Relaxed structures: Be2Mg2STe3

In Be2Mg2STe3, every S atom was replaced by O or Se. Each began in the structure of Be2Mg2STe3, and the atoms and the lattice relaxed within its symmetry.

Be2Mg2STe3 (P-4m2), relaxed in HSE06 (our DFT code):
{"group": "P-4m2", "cell": {"a": 4.067, "c": 12.131}, "sites": [["Be", "2g", 0, 0.5, 0.5861], ["Mg", "2g", 0, 0.5, 0.1499], ["S", "1c", 0.5, 0.5, 0.5], ["Te", "1b", 0.5, 0.5, 0], ["Te", "2e", 0, 0, 0.301]]}

Be2Mg2STe3 (P-4m2), relaxed in LDA (GPAW):
{"group": "P-4m2", "cell": {"a": 4.006, "c": 11.981}, "sites": [["Be", "2g", 0, 0.5, 0.5852], ["Mg", "2g", 0, 0.5, 0.1503], ["S", "1c", 0.5, 0.5, 0.5], ["Te", "1b", 0.5, 0.5, 0], ["Te", "2e", 0, 0, 0.3018]]}

Be2Mg2STe3 (P-4m2), relaxed in vdW-DF3-opt1 (Quantum ESPRESSO):
{"group": "P-4m2", "cell": {"a": 4.046, "c": 12.085}, "sites": [["Be", "2g", 0, 0.5, 0.586], ["Mg", "2g", 0, 0.5, 0.1501], ["S", "1c", 0.5, 0.5, 0.5], ["Te", "1b", 0.5, 0.5, 0], ["Te", "2e", 0, 0, 0.3013]]}

Be2Mg2OTe3 (P-4m2), unstable to distortion according to a learned potential, relaxed in PBEsol (our DFT code):
{"group": "P-4m2", "cell": {"a": 3.894, "c": 11.441}, "sites": [["Be", "2g", 0, 0.5, 0.5393], ["Mg", "2g", 0, 0.5, 0.164], ["O", "1c", 0.5, 0.5, 0.5], ["Te", "1b", 0.5, 0.5, 0], ["Te", "2e", 0, 0, 0.3297]]}

Be2Mg2OTe3 (P-4m2), unstable to distortion according to a learned potential, relaxed in r2SCAN (our DFT code):
{"group": "P-4m2", "cell": {"a": 3.927, "c": 11.545}, "sites": [["Be", "2g", 0, 0.5, 0.5482], ["Mg", "2g", 0, 0.5, 0.1618], ["O", "1c", 0.5, 0.5, 0.5], ["Te", "1b", 0.5, 0.5, 0], ["Te", "2e", 0, 0, 0.3246]]}

Be2Mg2SeTe3 (P-4m2), relaxed in PBEsol (our DFT code):
{"group": "P-4m2", "cell": {"a": 4.098, "c": 12.238}, "sites": [["Be", "2g", 0, 0.5, 0.5941], ["Mg", "2g", 0, 0.5, 0.1473], ["Se", "1c", 0.5, 0.5, 0.5], ["Te", "1b", 0.5, 0.5, 0], ["Te", "2e", 0, 0, 0.2962]]}

Be2Mg2SeTe3 (P-4m2), relaxed in r2SCAN (our DFT code):
{"group": "P-4m2", "cell": {"a": 4.137, "c": 12.264}, "sites": [["Be", "2g", 0, 0.5, 0.5952], ["Mg", "2g", 0, 0.5, 0.1463], ["Se", "1c", 0.5, 0.5, 0.5], ["Te", "1b", 0.5, 0.5, 0], ["Te", "2e", 0, 0, 0.294]]}

Be2Mg2SeTe3 (P-4m2), relaxed in LDA (GPAW):
{"group": "P-4m2", "cell": {"a": 4.058, "c": 12.112}, "sites": [["Be", "2g", 0, 0.5, 0.5944], ["Mg", "2g", 0, 0.5, 0.147], ["Se", "1c", 0.5, 0.5, 0.5], ["Te", "1b", 0.5, 0.5, 0], ["Te", "2e", 0, 0, 0.2956]]}

Be2Mg2SeTe3 (P-4m2), relaxed in vdW-DF3-opt1 (Quantum ESPRESSO):
{"group": "P-4m2", "cell": {"a": 4.095, "c": 12.209}, "sites": [["Be", "2g", 0, 0.5, 0.5943], ["Mg", "2g", 0, 0.5, 0.1471], ["Se", "1c", 0.5, 0.5, 0.5], ["Te", "1b", 0.5, 0.5, 0], ["Te", "2e", 0, 0, 0.2955]]}

Be2Mg2SeTe3 (P-4m2), held on the lattice of Be2Mg2STe3, relaxed in HSE06 (our DFT code):
{"group": "P-4m2", "cell": {"a": 4.067, "c": 12.131}, "sites": [["Be", "2g", 0, 0.5, 0.5945], ["Mg", "2g", 0, 0.5, 0.1468], ["Se", "1c", 0.5, 0.5, 0.5], ["Te", "1b", 0.5, 0.5, 0], ["Te", "2e", 0, 0, 0.2951]]}

Be2Mg2SeTe3 (P-4m2), held on the lattice of Be2Mg2STe3, relaxed in PBEsol (our DFT code):
{"group": "P-4m2", "cell": {"a": 4.045, "c": 12.102}, "sites": [["Be", "2g", 0, 0.5, 0.5936], ["Mg", "2g", 0, 0.5, 0.1474], ["Se", "1c", 0.5, 0.5, 0.5], ["Te", "1b", 0.5, 0.5, 0], ["Te", "2e", 0, 0, 0.2964]]}

Be2Mg2SeTe3 (P-4m2), held on the lattice of Be2Mg2STe3, relaxed in r2SCAN (our DFT code):
{"group": "P-4m2", "cell": {"a": 4.084, "c": 12.134}, "sites": [["Be", "2g", 0, 0.5, 0.5948], ["Mg", "2g", 0, 0.5, 0.1464], ["Se", "1c", 0.5, 0.5, 0.5], ["Te", "1b", 0.5, 0.5, 0], ["Te", "2e", 0, 0, 0.2943]]}
